Crystal record: GdMnInO4 (I4mm)

GdMnInO4 was built from GdCuInO4 (I4mm; itself made from Gd2CuO4 by substitution) by replacing Cu by Mn.

The geometry is from PBEsol (VASP, 520 eV cutoff) under symmetry constraints. Values from the machine-learned potential PET-OMat-S follow a separate relaxation.

Computing times, on virtual CPUs of a shared server
Method | k-points | One run
PBEsol (VASP) | 10×10×10 | 4.4 min on 8 CPUs
PET-OMat-S | n/a | under 1 s on 1 CPU
One run is the wall time to compute the 7-atom cell from scratch, at fixed geometry with those k-points, plus any analysis of its bands, orbitals and charges, which differs between methods.

A machine-learned potential finds that this structure, once disturbed, distorts and gains at least 176 meV per atom. The density of states is a broadened average over interpolated bands, and can be 20% or more from the value at the Fermi level itself. PBEsol often misses the gap of magnetic compounds like this one. The formation energy's elemental references include antiferromagnetic fcc Mn. PBEsol: Without U the 4f levels lie too near the Fermi level. The spins were started parallel, and another order may lie lower.

Method | Formation energy (eV/atom) | Spin moment per atom (μB) | Volume per atom (Å³) | Density of states at E_F (states/eV per atom)
PBEsol | −2.086 | 1.47 | 12.41 | 0.26
PET-OMat-S | n/a | n/a | 13.30 | n/a

It has no band gap in PBEsol, and the states at the Fermi level are mainly Mn d.

At 0 K, PET-OMat-S finds it unstable against strain.

The crystal is tetragonal (I4mm). Its primitive cell in extended XYZ format, in Å:
7
Lattice="0 -3.8267 0 -3.8267 0 0 1.9133 -1.9133 -5.9306" pbc="T T T"
O 0 -1.913 -0.048
O -1.913 -3.827 -0.048
O -1.913 -3.827 -3.031
O 0 -1.913 -3.031
Mn -1.913 -1.913 -5.836
In 0 -3.827 -4.023
Gd -1.913 -1.913 -1.774